Trigonal Bi3InS6 from first principles

The starting structure is a calculated one, made by putting other elements into a structure from the Materials Project or the Crystallography Open Database and relaxing it with the learned potential PET-OMat.

How was it computed?
Structure relaxed by r2SCAN+D3(BJ) in the program VASP. Relaxed separately: the hybrid HSE06+D3 (VASP) and rev-vdW-DF2 (Quantum ESPRESSO).

Computing times, on virtual CPUs of a shared Intel Xeon server
Method | k-points | One run
r2SCAN+D3(BJ) (VASP) | 7×7×7 | not given
rev-vdW-DF2 (Quantum ESPRESSO) | 7×7×7 | 7 min on 8 CPUs
rMS-RPBEl (VASP) | 7×7×7 | not given
HSE06+D3 (VASP) | 3×3×3 | not given
One run is the wall time to compute the 10-atom cell from scratch, at fixed geometry with those k-points, plus any analysis of its bands, orbitals and charges, which differs between methods. Semilocal runs correct the energies, forces and stresses of HSE06+D3 (VASP) for a coarse k-mesh, and a single run's time leaves them out.

Spin-orbit coupling is left out of the properties listed below, though the crystal holds Bi. The formation energy's elemental references include the S8 molecule. HSE06+D3 (VASP): In tests on layered crystals, this functional mostly had a layer's own lattice within 1%, but put the layers 2 to 3% too far apart. The HSE06+D3 k-mesh is coarse, which can put its gap about 0.1 eV off.

Where are the atoms?
The crystal is trigonal, R3m (No. 160, hexagonal axes), with a = 3.957 Å, c = 55.538 Å. Its sites are S 3a (0, 0, 0.8006), 3a (0, 0, 0.6982), 3a (0, 0, 0.5877), 3a (0, 0, 0.3047), 3a (0, 0, 0.1942), 3a (0, 0, 0.0826); In 3a (0, 0, 0.3954); Bi 3a (0, 0, 0.9974), 3a (0, 0, 0.8947), 3a (0, 0, 0.4935).

What is known of its stability?
At 0 K, the machine-learned potential MACE-MPA-0+D3(BJ) finds no imaginary vibration in a supercell of 40 atoms.

What does the calculation predict?
Band gap (eV): r2SCAN+D3(BJ) gives 1.19, HSE06+D3 gives 1.60, rev-vdW-DF2 gives 0.72
Formation energy (eV/atom): r2SCAN+D3(BJ) gives −0.548, rev-vdW-DF2 gives −0.506
Volume per atom (Å³): r2SCAN+D3(BJ) gives 25.11, HSE06+D3 gives 25.43, rev-vdW-DF2 gives 25.29
Harmonic-mean electron mass (m_e): r2SCAN+D3(BJ) gives 0.236

In r2SCAN+D3(BJ) the gap is direct; the valence edge is mainly S p; the conduction edge is mainly Bi p and S s. mBJ in the program VASP has no result, as it failed a test of convergence.